Relaxed structures: InSbTe2

One point defect at a time was put into InSbTe2: Sb-on-In antisite; Sb vacancy. The perfect cell has 32 atoms. Its lattice was held, and the atoms relaxed.

InSbTe2 (P4/mmm), relaxed in LDA (CP2K):
{"group": "P4/mmm", "cell": {"a": 4.371, "c": 6.208}, "sites": [["In", "1a", 0, 0, 0], ["Sb", "1d", 0.5, 0.5, 0.5], ["Te", "1b", 0, 0, 0.5], ["Te", "1c", 0.5, 0.5, 0]]}

A neutral Sb-on-In antisite in InSbTe2 (P4/mmm), 32-atom cell, relaxed in r2SCAN (our DFT code):
{"group": "I4/mmm", "cell": {"a": 12.574, "c": 12.539}, "sites": [["In", "2a", 0, 0, 0], ["In", "4c", 0, 0.5, 0], ["In", "8h", 0.2479, 0.2479, 0], ["Sb", "2b", 0, 0, 0.5], ["Sb", "16n", 0, 0.2502, 0.2495], ["Te", "4d", 0, 0.5, 0.25], ["Te", "4e", 0, 0, 0.2522], ["Te", "8f", 0.25, 0.25, 0.25], ["Te", "8i", 0, 0.251, 0], ["Te", "8j", 0, 0.2465, 0.5]]}

A neutral Sb-on-In antisite in InSbTe2 (P4/mmm), 32-atom cell, relaxed in PBEsol (our DFT code):
{"group": "I4/mmm", "cell": {"a": 12.407, "c": 12.462}, "sites": [["In", "2a", 0, 0, 0], ["In", "4c", 0, 0.5, 0], ["In", "8h", 0.2482, 0.2482, 0], ["Sb", "2b", 0, 0, 0.5], ["Sb", "16n", 0, 0.2503, 0.2496], ["Te", "4d", 0, 0.5, 0.25], ["Te", "4e", 0, 0, 0.2532], ["Te", "8f", 0.25, 0.25, 0.25], ["Te", "8i", 0, 0.2512, 0], ["Te", "8j", 0, 0.2468, 0.5]]}

A neutral Sb-on-In antisite in InSbTe2 (P4/mmm), 32-atom cell, relaxed in LDA (CP2K):
{"group": "I4/mmm", "cell": {"a": 12.362, "c": 12.416}, "sites": [["In", "2a", 0, 0, 0], ["In", "4c", 0, 0.5, 0], ["In", "8h", 0.2483, 0.2483, 0], ["Sb", "2b", 0, 0, 0.5], ["Sb", "16n", 0, 0.2503, 0.2496], ["Te", "4d", 0, 0.5, 0.25], ["Te", "4e", 0, 0, 0.2523], ["Te", "8f", 0.25, 0.25, 0.25], ["Te", "8i", 0, 0.2511, 0], ["Te", "8j", 0, 0.2477, 0.5]]}

A neutral Sb vacancy in InSbTe2 (P4/mmm), 32-atom cell, relaxed in r2SCAN (our DFT code):
{"group": "I4/mmm", "cell": {"a": 12.574, "c": 12.539}, "sites": [["In", "16n", 0, 0.248, 0.2503], ["Sb", "2a", 0, 0, 0], ["Sb", "4c", 0, 0.5, 0], ["Sb", "8h", 0.248, 0.248, 0.5], ["Te", "4d", 0, 0.5, 0.25], ["Te", "4e", 0, 0, 0.2419], ["Te", "8f", 0.25, 0.25, 0.25], ["Te", "8i", 0, 0.252, 0], ["Te", "8j", 0, 0.2523, 0.5]]}

A neutral Sb vacancy in InSbTe2 (P4/mmm), 32-atom cell, relaxed in PBEsol (our DFT code):
{"group": "I4/mmm", "cell": {"a": 12.407, "c": 12.462}, "sites": [["In", "16n", 0, 0.2481, 0.2502], ["Sb", "2a", 0, 0, 0], ["Sb", "4c", 0, 0.5, 0], ["Sb", "8h", 0.2482, 0.2482, 0.5], ["Te", "4d", 0, 0.5, 0.25], ["Te", "4e", 0, 0, 0.2415], ["Te", "8f", 0.25, 0.25, 0.25], ["Te", "8i", 0, 0.252, 0], ["Te", "8j", 0, 0.2506, 0.5]]}

A neutral Sb vacancy in InSbTe2 (P4/mmm), 32-atom cell, relaxed in LDA (CP2K):
{"group": "I4/mmm", "cell": {"a": 12.362, "c": 12.416}, "sites": [["In", "16n", 0, 0.2481, 0.2504], ["Sb", "2a", 0, 0, 0], ["Sb", "4c", 0, 0.5, 0], ["Sb", "8h", 0.2482, 0.2482, 0.5], ["Te", "4d", 0, 0.5, 0.25], ["Te", "4e", 0, 0, 0.2433], ["Te", "8f", 0.25, 0.25, 0.25], ["Te", "8i", 0, 0.252, 0], ["Te", "8j", 0, 0.2495, 0.5]]}
